Relaxed structures: MoSTe

The amount of I in strained MoSTe was varied, by putting it in place of one Te atom in cells of 24 and 12 atoms. In each cell the atoms and the lattice normal to the strained plane relaxed.

I substituting for Te in MoSTe (P-3m1), under -0.8% of biaxial strain in the (0001) plane (on the ordered crystal's own axes), 12.5% I, relaxed in PBE+D3(BJ) (GPAW) (doubtful):
{"group": "P3m1", "cell": {"a": 6.585, "c": 12.974}, "sites": [["I", "1a", 0, 0, 0.8805], ["Mo", "1a", 0, 0, 0.2746], ["Mo", "1b", "1/3", "2/3", 0.7243], ["Mo", "3d", 0.0002, 0.5001, 0.2745], ["Mo", "3d", 0.3337, 0.1669, 0.7246], ["S", "1a", 0, 0, 0.6108], ["S", "1b", "1/3", "2/3", 0.3892], ["S", "3d", 0.3335, 0.1667, 0.3891], ["S", "3d", 0.5016, 0.0033, 0.6097], ["Te", "1b", "1/3", "2/3", 0.1263], ["Te", "3d", 0.0008, 0.5004, 0.8736], ["Te", "3d", 0.3335, 0.1668, 0.1266]]}

I substituting for Te in MoSTe (P-3m1), under -0.8% of biaxial strain in the (0001) plane (on the ordered crystal's own axes), 25% I, relaxed in PBE+D3(BJ) (GPAW):
12
Lattice="1.6462 -2.8512 0 1.6462 2.8512 0 0 0 26.1929" pbc="T T T"
Te 1.646 0.95 1.612
Mo 1.646 -0.95 3.531
S 1.646 0.95 5.015
S 1.646 -0.95 7.87
Mo 1.646 0.95 9.34
I 1.646 -0.95 11.464
Te 1.646 0.95 14.894
Mo 1.646 -0.95 16.817
S 1.646 0.95 18.299
S 1.646 -0.95 21.143
Mo 1.646 0.95 22.628
Te 1.646 -0.95 24.545
